Relaxed structures: Sn2GeZnO4

Sheets with different numbers of (100) layers were taken from layered Sn2GeZnO4, stacked as in the bulk. Indices refer to the conventional cell of the ordered crystal (Pm). Each sheet stands free in vacuum, and its atoms and in-plane lattice relaxed.

Sn2GeZnO4 (Pm), relaxed in r2SCAN+rVV10:
{"group": "Pm", "cell": {"a": 4.647, "b": 3.876, "c": 7.164, "beta": 90.28}, "sites": [["Ge", "1b", 0.2006, 0.5, 0.2509], ["O", "1a", 0.0016, 0, 0.7443], ["O", "1a", 0.0254, 0, 0.257], ["O", "1b", 0.9608, 0.5, 0.0156], ["O", "1b", 0.9824, 0.5, 0.4879], ["Sn", "1a", 0.7394, 0, 0.4908], ["Sn", "1b", 0.2311, 0.5, 0.7492], ["Zn", "1a", 0.8587, 0, 0.0041]]}

A sheet of Sn2GeZnO4 (Pm), 1 layer, relaxed in r2SCAN+rVV10:
8
Lattice="4.0669 0 0 0 6.8253 0 0 0 15.3344" pbc="T T F"
Sn 2.033 1.795 6.514
Ge 2.033 5.043 6.666
O 0 4.995 7.409
O 0 1.809 7.526
O 2.033 6.719 7.757
O 2.033 3.507 7.903
Zn 0 6.79 8.054
Sn 0 3.469 8.88

A sheet of Sn2GeZnO4 (Pm), 1 layer, relaxed in rVV10:
8
Lattice="4.1796 0 0 0 6.9989 0 0 0 15.3344" pbc="T T F"
Sn 2.09 1.84 6.503
Ge 2.09 5.169 6.654
O 0 5.137 7.416
O 0 1.842 7.52
O 2.09 6.901 7.741
O 2.09 3.589 7.918
Zn 0 6.966 8.052
Sn 0 3.551 8.906

A sheet of Sn2GeZnO4 (Pm), 2 layers, relaxed in r2SCAN+rVV10:
16
Lattice="3.9817 0 0 0 6.9856 0 0 0 20.1025" pbc="T T F"
Sn 1.991 1.753 6.496
Ge 1.991 5.124 6.654
O 0 1.768 7.55
O 0 5.085 7.46
O 1.991 6.829 7.711
O 1.991 3.523 7.834
Zn 0 6.897 8.125
Sn 0 3.484 8.842
Sn 1.991 1.762 11.281
Ge 1.991 5.208 11.427
O 0 5.135 12.171
O 0 1.787 12.34
O 1.991 3.562 12.52
O 1.991 6.816 12.648
Zn 0 6.92 12.925
Sn 0 3.541 13.579

A sheet of Sn2GeZnO4 (Pm), 2 layers, relaxed in rVV10:
16
Lattice="4.1185 0 0 0 7.1216 0 0 0 20.1025" pbc="T T F"
Sn 2.059 1.824 6.434
Ge 2.059 5.263 6.587
O 0 5.234 7.382
O 0 1.829 7.474
O 2.059 7.004 7.687
O 2.059 3.627 7.787
Zn 0 7.07 8.057
Sn 0 3.592 8.809
Sn 2.059 1.767 11.329
Ge 2.059 5.241 11.476
O 0 5.198 12.251
O 0 1.782 12.378
O 2.059 3.584 12.638
O 2.059 6.945 12.641
Zn 0 7.024 12.949
Sn 0 3.556 13.686
